Crystal record: SrHoNi4C7 (P63mc)

The starting structure is that of SrYSi4N7 (P63mc), with Y replaced by Ho, Si replaced by Ni, and N replaced by C.

VASP relaxed the atoms and the lattice in PBE, with PBE PAW potentials (C, Ni_pv, Sr_sv, Ho_3), a 520 eV cutoff, Gaussian smearing of 0.1 eV and 5×5×3 k-points along the computed cell's own vectors. The spins are collinear and spin–orbit coupling is left out, so no moment has an orbital part. An atom's moment is the part within a sphere round it, so the atoms' moments needn't add up to the cell's.

Computing times, on virtual CPUs of a shared Intel Xeon server
Method | k-points | Work | Runs | Total CPU time
PBE (VASP) | 5×5×3 | 1 cell of 26 atoms, relaxed | 21 | 11 h
A total includes any relaxation, mostly from another method's geometry, and further runs for band edges, spin states, other properties or references, whose cells and meshes can differ.

A machine-learned potential finds that the relaxed structure, once disturbed, distorts and gains about 76 meV per atom or more. The atoms moved far, or the cell changed much in shape, as it relaxed. So its bonds may not be those of the starting structure. The 4f electrons of Ho are frozen in the core, as in Ho³⁺, so no computed moment includes theirs. By Hund's rules the free ion has 10 μB, from spin and orbit together, and a crystal's field can lower that. The PBE formation energy is against the pure elements, each relaxed by the same method, and has no fitted corrections. In a test on known compounds, such values lay typically 0.05 eV per atom from measured enthalpies, and over 0.18 in one case of ten.

The crystal is hexagonal, P63mc (No. 186), with a = 5.585 Å, c = 11.308 Å. These and the sites are of the conventional cell, and the computed one has 26 atoms.

Element | Site | Position | Spin moment in PBE, without the 4f electrons of Ho (μB)
C | 2a | 0, 0, 0.3686 | 0.00
C | 6c | 0.4884, 0.2442, 0.0929 | 0.00
C | 6c | 0.5771, 0.1542, 0.3383 | 0.00
Ni | 6c | 0.2750, 0.1375, 0.2418 | 0.00
Ni | 2a | 0, 0, 0.0317 | 0.00
Sr | 2b | 1/3, 2/3, 0.0708 | 0.00
Ho | 2b | 1/3, 2/3, 0.3828 | 0.00

Property | Method and value
Net spin moment of the 26-atom cell, without the 4f electrons of Ho | PBE gives 0.00 μB
Formation energy | PBE gives 0.536 eV/atom
Volume | PBE gives 11.75 Å³ per atom

In PBE the state given has no atom with a moment of 0.1 μB or more, and no gap or one of under 0.1 eV. Its spins started with sizes of 1.5 μB on Ni. The crystal was first relaxed from a start with parallel spins, and two other patterns of signs were then tried at that geometry. Both ended with much the same moments as the first. An order that wasn't tried may lie lower. The relaxation kept the symmetry of the atoms and their starting spins. Any distortions of under 0.02 Å were then averaged out.

As the formation energy is positive, the crystal is unstable against its elements in this method.